Computed properties of KLaSTe (R3m)

The starting structure is that of Sr2SSe (R-3m), with Se replaced by Te and Sr replaced by equal parts of K and La in one ordered arrangement.

PBE: plane-wave DFT (VASP), gave the structure
G0W0@PBEsol: many-body GW (VASP), at the PBE geometry
PET-OMat-S: machine-learned potential, relaxed for itself

Computing times, on virtual CPUs of a shared server
Method | k-points | One run
PBE (VASP) | 8×8×8 | 84 s on 1 CPU
LAK (VASP) | 8×8×8 | 5.5 min on 2 CPUs
HSE06 (VASP) | 4×4×4 | 7.6 min on 2 CPUs
G0W0@PBEsol (VASP) | 4×4×4 | 15 min on 16 CPUs
PET-OMat-S | n/a | under 1 s on 1 CPU
One run is the wall time to compute the 4-atom cell from scratch, at fixed geometry with those k-points, plus any analysis of its bands, orbitals and charges, which differs between methods.

The G0W0@PBEsol gap is rough, as its k-mesh is coarse. Spin-orbit coupling is left out of the properties listed below, though the crystal holds Te. The formation energy's elemental references include the S8 molecule.

The crystal is trigonal (R3m). Its primitive cell in POSCAR format:
KLaSTe
1.0
-2.242 3.8833 0
2.242 3.8833 0
-2.242 -1.2944 -7.8522
S K Te La
1 1 1 1
Direct
0.515 0.97 0.455
0.7554 0.4893 0.7339
0.9891 0.0219 0.0328
0.2406 0.5188 0.2783

K has 3 S at 3.39 and 3 Te at 3.49 Å; La has 3 S at 2.94 and 3 Te at 3.23 Å.

At 0 K, PBE finds no imaginary vibration at the zone centre.

Band gap (eV): PBE gives 1.76, G0W0@PBEsol gives 2.61
Formation energy (eV/atom): PBE gives −1.684, PET-OMat-S gives −1.692
Volume per atom (Å³): PBE gives 34.18, PET-OMat-S gives 34.22
Bulk modulus (GPa): PET-OMat-S gives 29
Harmonic-mean electron mass (m_e): PBE gives 0.708
Harmonic-mean hole mass (m_e): PBE gives 0.64

In PBE the gap is indirect; the valence edge is mainly Te p; the conduction edge is mainly La d. LDA in the program GPAW disagrees on the volume per atom, giving 31.16 Å³.